Relaxed structures: GaAlB2N4

In GaAlB2N4, one N atom in 16 (next to 1 B) was replaced by C or O. All runs used one cell of 32 atoms, in which the atoms and the lattice relaxed.

C substituting for N (next to 1 B) in GaAlB2N4 (P3m1), 1 in 16, relaxed in LDA (VASP):
{"group": "P3m1", "cell": {"a": 5.669, "c": 9.477}, "sites": [["Al", "1a", 0, 0, 0.4836], ["Al", "3d", 0.5007, 0.0013, 0.4832], ["B", "1a", 0, 0, 0.0139], ["B", "1c", "2/3", "1/3", 0.2289], ["B", "3d", 0.0019, 0.5009, 0.0109], ["B", "3d", 0.1672, 0.3345, 0.2304], ["C", "1a", 0, 0, 0.8518], ["Ga", "1c", "2/3", "1/3", 0.7647], ["Ga", "3d", 0.1662, 0.3324, 0.7585], ["N", "1a", 0, 0, 0.2848], ["N", "1c", "2/3", "1/3", 0.0662], ["N", "1c", "2/3", "1/3", 0.5644], ["N", "3d", 0.0022, 0.5011, 0.8513], ["N", "3d", 0.1675, 0.335, 0.5597], ["N", "3d", 0.1681, 0.3362, 0.0683], ["N", "3d", 0.5005, 0.001, 0.2848]]}

O substituting for N (next to 1 B) in GaAlB2N4 (P3m1), 1 in 16, relaxed in LDA (VASP):
{"group": "P3m1", "cell": {"a": 5.634, "c": 9.536}, "sites": [["Al", "1a", 0, 0, 0.4843], ["Al", "3d", 0.0003, 0.5001, 0.4806], ["B", "1a", 0, 0, 0.0261], ["B", "1c", "2/3", "1/3", 0.2272], ["B", "3d", 0.1681, 0.3362, 0.2305], ["B", "3d", 0.5003, 0.0007, 0.0094], ["Ga", "1c", "2/3", "1/3", 0.7596], ["Ga", "3d", 0.1629, 0.3258, 0.7581], ["N", "1a", 0, 0, 0.285], ["N", "1c", "2/3", "1/3", 0.0644], ["N", "1c", "2/3", "1/3", 0.5607], ["N", "3d", 0.0025, 0.5013, 0.8498], ["N", "3d", 0.167, 0.334, 0.0688], ["N", "3d", 0.1682, 0.3364, 0.5588], ["N", "3d", 0.5007, 0.0013, 0.2829], ["O", "1a", 0, 0, 0.8762]]}
